Relaxed structures: Ga2AlB2N5

In Ga2AlB2N5, every Al atom was replaced by Sc or Y. Each began in the structure of Ga2AlB2N5, and the atoms and the lattice relaxed within its symmetry.

Ga2AlB2N5 (R3m), unstable to distortion according to a learned potential, relaxed in r2SCAN (VASP):
{"group": "R3m", "cell": {"a": 2.944, "c": 36.086}, "sites": [["Al", "3a", 0, 0, 0.2031], ["B", "3a", 0, 0, 0.4009], ["B", "3a", 0, 0, 0.603], ["Ga", "3a", 0, 0, 0.7975], ["Ga", "3a", 0, 0, 0.9996], ["N", "3a", 0, 0, 0.0532], ["N", "3a", 0, 0, 0.255], ["N", "3a", 0, 0, 0.4425], ["N", "3a", 0, 0, 0.6446], ["N", "3a", 0, 0, 0.8505]]}

Ga2AlB2N5 (R3m), unstable to distortion according to a learned potential, relaxed in PBEsol (VASP):
{"group": "R3m", "cell": {"a": 2.935, "c": 36.097}, "sites": [["Al", "3a", 0, 0, 0.2032], ["B", "3a", 0, 0, 0.4007], ["B", "3a", 0, 0, 0.603], ["Ga", "3a", 0, 0, 0.7975], ["Ga", "3a", 0, 0, 0.9998], ["N", "3a", 0, 0, 0.0532], ["N", "3a", 0, 0, 0.2553], ["N", "3a", 0, 0, 0.4423], ["N", "3a", 0, 0, 0.6446], ["N", "3a", 0, 0, 0.8503]]}

Ga2AlB2N5 (R3m), unstable to distortion according to a learned potential, relaxed in SCAN (VASP):
{"group": "R3m", "cell": {"a": 2.94, "c": 36.029}, "sites": [["Al", "3a", 0, 0, 0.7969], ["B", "3a", 0, 0, 0.3969], ["B", "3a", 0, 0, 0.5991], ["Ga", "3a", 0, 0, 0.0004], ["Ga", "3a", 0, 0, 0.2025], ["N", "3a", 0, 0, 0.1495], ["N", "3a", 0, 0, 0.3553], ["N", "3a", 0, 0, 0.5575], ["N", "3a", 0, 0, 0.745], ["N", "3a", 0, 0, 0.9468]]}

Ga2AlB2N5 (R3m), unstable to distortion according to a learned potential, relaxed in TM (VASP):
{"group": "R3m", "cell": {"a": 2.937, "c": 36.151}, "sites": [["Al", "3a", 0, 0, 0.7967], ["B", "3a", 0, 0, 0.3972], ["B", "3a", 0, 0, 0.5993], ["Ga", "3a", 0, 0, 0.0003], ["Ga", "3a", 0, 0, 0.2022], ["N", "3a", 0, 0, 0.1493], ["N", "3a", 0, 0, 0.3557], ["N", "3a", 0, 0, 0.5577], ["N", "3a", 0, 0, 0.7449], ["N", "3a", 0, 0, 0.9467]]}

Ga2ScB2N5 (R3m), unstable to distortion according to a learned potential, relaxed in PBEsol (VASP):
{"group": "R3m", "cell": {"a": 2.994, "c": 37.28}, "sites": [["B", "3a", 0, 0, 0.3998], ["B", "3a", 0, 0, 0.6071], ["Ga", "3a", 0, 0, 0.0009], ["Ga", "3a", 0, 0, 0.7936], ["N", "3a", 0, 0, 0.0529], ["N", "3a", 0, 0, 0.2601], ["N", "3a", 0, 0, 0.4401], ["N", "3a", 0, 0, 0.6475], ["N", "3a", 0, 0, 0.8444], ["Sc", "3a", 0, 0, 0.2036]]}

Ga2YB2N5 (R3m), unstable to distortion according to a learned potential, relaxed in PBEsol (VASP):
{"group": "R3m", "cell": {"a": 3.039, "c": 38.145}, "sites": [["B", "3a", 0, 0, 0.39], ["B", "3a", 0, 0, 0.6009], ["Ga", "3a", 0, 0, 0.2091], ["Ga", "3a", 0, 0, 0.9982], ["N", "3a", 0, 0, 0.1595], ["N", "3a", 0, 0, 0.3506], ["N", "3a", 0, 0, 0.5614], ["N", "3a", 0, 0, 0.7368], ["N", "3a", 0, 0, 0.9474], ["Y", "3a", 0, 0, 0.7962]]}

Ga2YB2N5 (R3m), unstable to distortion according to a learned potential, relaxed in SCAN (VASP):
{"group": "R3m", "cell": {"a": 3.055, "c": 38.139}, "sites": [["B", "3a", 0, 0, 0.3897], ["B", "3a", 0, 0, 0.6005], ["Ga", "3a", 0, 0, 0.2092], ["Ga", "3a", 0, 0, 0.9983], ["N", "3a", 0, 0, 0.1597], ["N", "3a", 0, 0, 0.3505], ["N", "3a", 0, 0, 0.5614], ["N", "3a", 0, 0, 0.7369], ["N", "3a", 0, 0, 0.9475], ["Y", "3a", 0, 0, 0.7964]]}

Ga2YB2N5 (R3m), unstable to distortion according to a learned potential, relaxed in TM (VASP):
{"group": "R3m", "cell": {"a": 3.051, "c": 38.233}, "sites": [["B", "3a", 0, 0, 0.3991], ["B", "3a", 0, 0, 0.6103], ["Ga", "3a", 0, 0, 0.0016], ["Ga", "3a", 0, 0, 0.7907], ["N", "3a", 0, 0, 0.0525], ["N", "3a", 0, 0, 0.2635], ["N", "3a", 0, 0, 0.4384], ["N", "3a", 0, 0, 0.6495], ["N", "3a", 0, 0, 0.8404], ["Y", "3a", 0, 0, 0.204]]}

Ga2ScB2N5 (R3m), held on the lattice of Ga2AlB2N5, relaxed in r2SCAN (VASP):
{"group": "R3m", "cell": {"a": 2.944, "c": 36.086}, "sites": [["B", "3a", 0, 0, 0.3932], ["B", "3a", 0, 0, 0.6006], ["Ga", "3a", 0, 0, 0.2065], ["Ga", "3a", 0, 0, 0.9991], ["N", "3a", 0, 0, 0.1555], ["N", "3a", 0, 0, 0.3524], ["N", "3a", 0, 0, 0.5598], ["N", "3a", 0, 0, 0.7396], ["N", "3a", 0, 0, 0.9471], ["Sc", "3a", 0, 0, 0.7961]]}

Ga2ScB2N5 (R3m), held on the lattice of Ga2AlB2N5, relaxed in PBEsol (VASP):
{"group": "R3m", "cell": {"a": 2.935, "c": 36.097}, "sites": [["B", "3a", 0, 0, 0.3993], ["B", "3a", 0, 0, 0.6066], ["Ga", "3a", 0, 0, 0.0009], ["Ga", "3a", 0, 0, 0.7936], ["N", "3a", 0, 0, 0.053], ["N", "3a", 0, 0, 0.2604], ["N", "3a", 0, 0, 0.4402], ["N", "3a", 0, 0, 0.6475], ["N", "3a", 0, 0, 0.8446], ["Sc", "3a", 0, 0, 0.204]]}
